Relaxed structures: YAl5N6

In YAl5N6, a fraction x of the Y atoms was replaced by In. Every composition used one cell of 24 atoms with 2 of these sites, and the atoms and the lattice relaxed.

YAl5N6 (C2/m), relaxed in LAK (VASP):
{"group": "C2/m", "cell": {"a": 13.034, "b": 2.99, "c": 6.022, "beta": 103.48}, "sites": [["Al", "2c", 0, 0, 0.5], ["Al", "4i", 0.1697, 0.5, 0.8224], ["Al", "4i", 0.173, 0.5, 0.3424], ["N", "4i", 0.0045, 0.5, 0.7203], ["N", "4i", 0.1689, 0, 0.5783], ["N", "4i", 0.1784, 0, 0.0962], ["Y", "2a", 0, 0, 0]]}

YInAl10N12 (P-1), relaxed in LAK (VASP):
{"group": "P-1", "cell": {"a": 5.916, "b": 6.663, "c": 6.666, "alpha": 72.52, "beta": 77.18, "gamma": 63.64}, "sites": [["Al", "2i", 0.0763, 0.1739, 0.3403], ["Al", "2i", 0.1638, 0.3415, 0.6564], ["Al", "2i", 0.2494, 0.5006, 0.9998], ["Al", "2i", 0.3338, 0.6578, 0.3437], ["Al", "2i", 0.4204, 0.8249, 0.661], ["In", "1a", 0, 0, 0], ["N", "2i", 0.0411, 0.0921, 0.649], ["N", "2i", 0.1041, 0.2782, 0.006], ["N", "2i", 0.2051, 0.4197, 0.3377], ["N", "2i", 0.2939, 0.58, 0.662], ["N", "2i", 0.3855, 0.7216, 0.9935], ["N", "2i", 0.4574, 0.9059, 0.3558], ["Y", "1d", 0.5, 0, 0]]}

InAl5N6 (C2/m), relaxed in PBE (Quantum ESPRESSO):
{"group": "C2/m", "cell": {"a": 12.981, "b": 2.962, "c": 5.959, "beta": 103.33}, "sites": [["Al", "2c", 0, 0, 0.5], ["Al", "4i", 0.1692, 0.5, 0.828], ["Al", "4i", 0.1703, 0.5, 0.3403], ["In", "2a", 0, 0, 0], ["N", "4i", 0.0019, 0.5, 0.7255], ["N", "4i", 0.1685, 0, 0.5814], ["N", "4i", 0.1747, 0, 0.0903]]}

InAl5N6 (C2/m), relaxed in LAK (VASP):
{"group": "C2/m", "cell": {"a": 12.897, "b": 2.942, "c": 5.924, "beta": 103.33}, "sites": [["Al", "2c", 0, 0, 0.5], ["Al", "4i", 0.1694, 0.5, 0.8275], ["Al", "4i", 0.1705, 0.5, 0.3407], ["In", "2a", 0, 0, 0], ["N", "4i", 0.0019, 0.5, 0.7245], ["N", "4i", 0.1685, 0, 0.5813], ["N", "4i", 0.1751, 0, 0.0907]]}
